Relaxed structures: MgScNi

Films of MgScNi were cut with (110) or (101) faces. Each has the bulk's composition, and bare surfaces. Indices refer to the conventional cell of the ordered crystal (P4/mmm). The in-plane lattice was held at the bulk's, and all atoms relaxed.

The (101) surface of MgScNi (P4/mmm), 9.1 Å film, relaxed in r2SCAN:
18
Lattice="10.8449 0 0 0 3.1946 0 0 0 21.1861" pbc="T T F"
Sc 7.143 0 6.706
Ni 1.362 1.597 6.871
Mg 4.239 1.597 6.92
Mg 10.066 0 7.713
Ni 7.964 1.597 8.47
Sc 2.031 0 8.563
Sc 6.033 0 9.492
Ni 0.251 1.597 9.778
Mg 8.961 0 10.593
Mg 3.538 1.597 10.593
Ni 6.825 1.597 11.408
Sc 1.043 0 11.694
Sc 5.045 0 12.623
Ni 9.957 1.597 12.716
Mg 7.855 0 13.473
Mg 2.837 1.597 14.267
Ni 5.714 1.597 14.315
Sc 10.778 0 14.48

The (101) surface of MgScNi (P4/mmm), 9.1 Å film, relaxed in PBEsol:
18
Lattice="10.7826 0 0 0 3.1729 0 0 0 21.1861" pbc="T T F"
Sc 7.109 0 6.738
Ni 1.364 1.586 6.899
Mg 4.217 1.586 6.982
Mg 10.014 0 7.709
Ni 7.911 1.586 8.499
Sc 2.015 0 8.59
Sc 5.996 0 9.495
Ni 0.258 1.586 9.791
Mg 8.909 0 10.593
Mg 3.518 1.586 10.593
Ni 6.778 1.586 11.395
Sc 1.04 0 11.691
Sc 5.02 0 12.596
Ni 9.907 1.586 12.687
Mg 7.804 0 13.477
Mg 2.819 1.586 14.204
Ni 5.671 1.586 14.287
Sc 10.709 0 14.448
